Tetragonal Ce2MoO6 from first principles

This crystal was built from La2MoO6 (I-42m) by replacing La by Ce.

Structure relaxed by PBEsol in the program VASP. Relaxed separately: the machine-learned potential PET-OMat-S and rMS-RPBEl (VASP).

Computing times, on virtual CPUs of a shared Intel Xeon server
Method | k-points | One run
PBEsol (VASP) | 8×8×8 | not given
r2SCAN (GPAW) | 8×8×8 | 35 min on 8 CPUs
rMS-RPBEl (VASP) | 8×8×8 | not given
HSE06 (VASP) | 8×8×8 | not given
PET-OMat-S | n/a | under 1 s on 1 CPU
One run is the wall time to compute the 9-atom cell from scratch, at fixed geometry with those k-points, plus any analysis of its bands, orbitals and charges, which differs between methods. HSE06 (VASP) takes its exact exchange from every second k-point along each axis.

A machine-learned potential finds that this structure, once disturbed, distorts and gains at least 155 meV per atom. PBEsol often misses the gap of magnetic compounds like this one. rMS-RPBEl is a regularised meta-GGA “made simple”, meant for molecules on metals. The density of states is a broadened average over interpolated bands, and can be 20% or more from the value at the Fermi level itself. The spins were started parallel, and another order may lie lower.

The crystal is tetragonal (I-42m). Its primitive cell in POSCAR format:
Ce2MoO6
1.0
0 -4.1371 0
-4.1371 0 0
2.0686 -2.0686 -7.9586
O Mo Ce
6 1 2
Direct
0.25 0.25 0.5
0.75 0.75 0.5
0.3085 0.6915 0.8587
0.1672 0.3085 0.1413
0.8328 0.1672 0.8587
0.6915 0.8328 0.1413
0 0 0
0.3216 0.6784 0.3569
0.6784 0.3216 0.6431

Formation energy (eV/atom): PBEsol gives −2.830, rMS-RPBEl gives −2.668
Spin moment per atom (μB): PBEsol gives 0.22, rMS-RPBEl gives 0.22
Volume per atom (Å³): PBEsol gives 15.14, PET-OMat-S gives 16.10, rMS-RPBEl gives 16.17
Bulk modulus (GPa): PET-OMat-S gives 90
Density of states at E_F (states/eV per atom): PBEsol gives 1.68, rMS-RPBEl gives 0.95

It has no band gap in PBEsol, and the states at the Fermi level are mainly Ce f. In GPAW, PBEsol gives a density of states at E_F of 1.84 states/eV per atom.

At 0 K, PET-OMat-S finds it unstable, with imaginary vibration in a supercell of 36 atoms (down to 83i cm⁻¹).